Computed properties of V3Cr4 (R-3)

The starting structure is a calculated one from the Alexandria database (agm003290235).

VASP relaxed the cell in r2SCAN, with PBE PAW potentials (V_sv, Cr), a 500 eV cutoff, Gaussian smearing of 0.1 eV. A copy was also relaxed with PBEsol (VASP) and the machine-learned potential MACE-MPA-0.

Computing times, on virtual CPUs of a shared Intel Xeon server
Method | k-points | One run
r2SCAN (VASP) | 8×8×8 | 4.2 min on 12 CPUs
PBEsol (VASP) | 8×8×8 | 2.8 min on 8 CPUs
MACE-MPA-0 | n/a | under 1 s on 1 CPU
One run is the wall time to compute the 14-atom cell from scratch, at fixed geometry with those k-points, plus any analysis of its bands, orbitals and charges, which differs between methods.

The properties listed below are for a state with no moment on Cr. The density of states is a broadened average over interpolated bands, and can be 20% or more from the value at the Fermi level itself. The k-mesh alone can make changes of about 3% in the density of states, so its trend here is hardly resolved. A review of the runs doubts the formation energy from r2SCAN (VASP), as a missing or small moment may come from starting with too little spin, or none.

Method | Formation energy (eV/atom) | Volume per atom (Å³) | Bulk modulus (GPa) | Density of states within 0.4 eV of E_F (states/eV per atom)
r2SCAN | 0.072 | 11.98 | n/a | 0.87
PBEsol | −0.088 | 11.78 | n/a | 0.86
MACE-MPA-0 | −0.067 | 12.38 | 248 | n/a

It has no band gap in r2SCAN, and the states at the Fermi level are mainly Cr d and V d.

At 0 K, MACE-MPA-0 finds no imaginary vibration at the zone centre. In r2SCAN it is unstable against its elements.

The crystal is trigonal, R-3 (No. 148, hexagonal axes), with a = 10.785 Å, c = 4.995 Å. Its sites are V 18f (0.1901, 0.2381, 0.167); Cr 3a (0, 0, 0), 3b (0, 0, 1/2), 18f (0.1446, 0.4308, 0.001).